Relaxed structures: Fe2NF

In Fe2NF, every Fe atom was replaced by Cr or Mn. Each began in the structure of Fe2NF, and the atoms and the lattice relaxed within its symmetry.

Mn2NF (R-3m), held on the lattice of Fe2NF, spin-polarized, relaxed in PBEsol (VASP):
{"group": "R-3m", "cell": {"a": 2.914, "c": 16.76}, "sites": [["F", "3b", 0, 0, 0.5], ["Mn", "6c", 0, 0, 0.3888], ["N", "3a", 0, 0, 0]]}
